Relaxed structures: Bi2O2S

In Bi2O2S, one O atom in 10 was replaced by N or Cl. All runs used one cell of 25 atoms, in which the atoms and the lattice relaxed.

N substituting for O in Bi2O2S (I4/mmm), 1 in 10, spin-polarized, relaxed in PBEsol (VASP):
{"group": "I-4", "cell": {"a": 8.552, "c": 11.928}, "sites": [["Bi", "4e", 0, 0, 0.1438], ["Bi", "8g", 0.0963, 0.7023, 0.3568], ["Bi", "8g", 0.0974, 0.6917, 0.6434], ["N", "2d", 0, 0.5, 0.75], ["O", "2c", 0, 0.5, 0.25], ["O", "8g", 0.1007, 0.1941, 0.7496], ["O", "8g", 0.1027, 0.2019, 0.2475], ["S", "2b", 0, 0, 0.5], ["S", "8g", 0.0952, 0.696, 0.9953]]}

Cl substituting for O in Bi2O2S (I4/mmm), 1 in 10, relaxed in PBEsol (VASP):
{"group": "I-4", "cell": {"a": 8.778, "c": 12.032}, "sites": [["Bi", "4e", 0, 0, 0.1442], ["Bi", "8g", 0.1078, 0.7009, 0.3494], ["Bi", "8g", 0.1353, 0.7237, 0.626], ["Cl", "2d", 0, 0.5, 0.75], ["O", "2c", 0, 0.5, 0.25], ["O", "8g", 0.0976, 0.1992, 0.2522], ["O", "8g", 0.1079, 0.1936, 0.7568], ["S", "2b", 0, 0, 0.5], ["S", "8g", 0.1077, 0.7058, 0.0053]]}
